Relaxed structures: LaPtAuAl2

The outermost plane of Al on both faces of a (100) film of LaPtAuAl2 was replaced by Mg, Ga or Cd. The film has 20 atoms in its cell. They relaxed, at the in-plane lattice that an earlier step gave it.

A (100) film of LaPtAuAl2, about 9 Å thick (on the ordered crystal's own axes), relaxed in PBEsol:
20
Lattice="4.3678 0 0 0 10.366 0 0 0 19.5516" pbc="T T F"
Al 0 1.317 6.344
Au 2.184 0.006 6.581
Al 2.184 5.011 6.568
Pt 0 3.792 6.697
La 0 7.749 6.731
La 2.184 2.575 8.625
Pt 2.184 6.524 8.557
Au 0 10.361 8.651
Al 0 5.167 8.818
Al 2.184 8.983 8.759
Al 2.184 5.199 10.733
Al 0 1.383 10.792
Au 2.184 0.005 10.901
La 0 7.791 10.926
Pt 0 3.842 10.995
La 2.184 2.617 12.821
Pt 2.184 6.574 12.854
Al 0 5.355 12.984
Au 0 10.36 12.97
Al 2.184 9.049 13.208

A (100) film of LaPtAuAl2, about 9 Å thick (on the ordered crystal's own axes), relaxed in r2SCAN:
20
Lattice="4.3678 0 0 0 10.366 0 0 0 19.5516" pbc="T T F"
Al 0 1.311 6.274
Au 2.184 0.003 6.51
Al 2.184 5.017 6.563
Pt 0 3.792 6.67
La 0 7.765 6.655
Au 0 0.018 8.633
La 2.184 2.566 8.623
Pt 2.184 6.531 8.553
Al 2.184 9.001 8.723
Al 0 5.172 8.811
Al 2.184 5.194 10.74
Al 0 1.365 10.828
La 0 7.8 10.929
Au 2.184 10.348 10.919
Pt 0 3.835 10.999
La 2.184 2.601 12.897
Pt 2.184 6.574 12.882
Al 0 5.349 12.989
Au 0 10.363 13.042
Al 2.184 9.055 13.278

A (100) film of LaPtAuAl2, about 9 Å thick (on the ordered crystal's own axes), with Mg for the outermost Al, relaxed in PBEsol:
20
Lattice="4.3678 0 0 0 10.366 0 0 0 19.8661" pbc="T T F"
Mg 0 1.315 6.14
Al 2.184 5.027 6.682
Au 2.184 10.214 6.755
Pt 0 3.875 6.883
La 0 7.768 6.895
La 2.184 2.546 8.686
Pt 2.184 6.509 8.698
Au 0 10.348 8.79
Al 0 5.185 9.01
Al 2.184 8.948 8.988
Al 0 1.418 10.878
Al 2.184 5.181 10.856
Au 2.184 0.018 11.076
Pt 0 3.857 11.168
La 0 7.82 11.18
La 2.184 2.598 12.971
Pt 2.184 6.491 12.983
Au 0 0.152 13.111
Al 0 5.339 13.184
Mg 2.184 9.051 13.726

A (100) film of LaPtAuAl2, about 9 Å thick (on the ordered crystal's own axes), with Mg for the outermost Al, relaxed in r2SCAN:
20
Lattice="4.3678 0 0 0 10.366 0 0 0 19.8661" pbc="T T F"
Mg 0 1.329 6.057
Al 2.184 5.036 6.666
Au 2.184 10.235 6.678
La 0 7.786 6.814
Pt 0 3.888 6.851
La 2.184 2.529 8.676
Pt 2.184 6.508 8.69
Au 0 10.365 8.798
Al 2.184 8.959 8.935
Al 0 5.185 9.005
Al 0 1.407 10.931
Al 2.184 5.181 10.861
Au 2.184 0.001 11.068
Pt 0 3.858 11.176
La 0 7.837 11.19
Pt 2.184 6.478 13.015
La 2.184 2.58 13.052
Au 0 0.131 13.189
Al 0 5.33 13.2
Mg 2.184 9.037 13.809

A (100) film of LaPtAuAl2, about 9 Å thick (on the ordered crystal's own axes), with Ga for the outermost Al, relaxed in PBEsol:
20
Lattice="4.3678 0 0 0 10.366 0 0 0 19.8661" pbc="T T F"
Ga 0 1.345 6.484
Al 2.184 5.055 6.733
Pt 0 3.842 6.841
Au 2.184 10.346 6.756
La 0 7.741 6.893
La 2.184 2.571 8.747
Pt 2.184 6.534 8.741
Au 0 10.341 8.829
Al 2.184 8.977 8.924
Al 0 5.175 8.969
Al 0 1.389 10.942
Al 2.184 5.191 10.897
Au 2.184 0.025 11.037
Pt 0 3.832 11.125
La 0 7.795 11.119
La 2.184 2.625 12.973
Pt 2.184 6.524 13.025
Au 0 0.02 13.11
Al 0 5.311 13.133
Ga 2.184 9.021 13.382

A (100) film of LaPtAuAl2, about 9 Å thick (on the ordered crystal's own axes), with Ga for the outermost Al, relaxed in r2SCAN:
20
Lattice="4.3678 0 0 0 10.366 0 0 0 19.8661" pbc="T T F"
Ga 0 1.327 6.396
Al 2.184 5.056 6.735
Au 2.184 10.331 6.669
Pt 0 3.835 6.825
La 0 7.763 6.802
La 2.184 2.556 8.745
Pt 2.184 6.543 8.739
Au 0 10.362 8.825
Al 2.184 8.995 8.873
Al 0 5.183 8.963
Al 2.184 5.183 10.903
Au 2.184 0.004 11.041
Al 0 1.371 10.993
Pt 0 3.823 11.127
La 0 7.81 11.121
Pt 2.184 6.531 13.041
La 2.184 2.603 13.064
Al 0 5.31 13.131
Au 0 0.036 13.197
Ga 2.184 9.039 13.47

A (100) film of LaPtAuAl2, about 9 Å thick (on the ordered crystal's own axes), with Cd for the outermost Al, relaxed in PBEsol:
20
Lattice="4.3678 0 0 0 10.366 0 0 0 19.8661" pbc="T T F"
Cd 0 1.334 6.093
Al 2.184 5.107 6.711
Au 2.184 10.12 6.739
Pt 0 3.95 6.833
La 0 7.766 6.877
La 2.184 2.534 8.607
Pt 2.184 6.52 8.764
Au 0 10.304 8.838
Al 0 5.196 8.985
Al 2.184 8.935 8.992
Al 0 1.431 10.874
Al 2.184 5.17 10.881
Au 2.184 0.062 11.028
Pt 0 3.846 11.102
La 0 7.832 11.259
La 2.184 2.6 12.989
Pt 2.184 6.416 13.034
Au 0 0.246 13.127
Al 0 5.259 13.155
Cd 2.184 9.032 13.773

A (100) film of LaPtAuAl2, about 9 Å thick (on the ordered crystal's own axes), with Cd for the outermost Al, relaxed in r2SCAN:
20
Lattice="4.3678 0 0 0 10.366 0 0 0 19.8661" pbc="T T F"
Cd 0 1.35 5.96
Au 2.184 10.122 6.634
Al 2.184 5.112 6.716
Pt 0 3.957 6.807
La 0 7.778 6.789
La 2.184 2.512 8.602
Pt 2.184 6.526 8.764
Al 2.184 8.952 8.921
Au 0 10.315 8.855
Al 0 5.195 8.98
Al 0 1.414 10.945
Al 2.184 5.171 10.886
Au 2.184 0.051 11.011
Pt 0 3.84 11.102
La 0 7.854 11.264
La 2.184 2.588 13.077
Pt 2.184 6.409 13.059
Au 0 0.244 13.232
Al 0 5.254 13.15
Cd 2.184 9.016 13.906
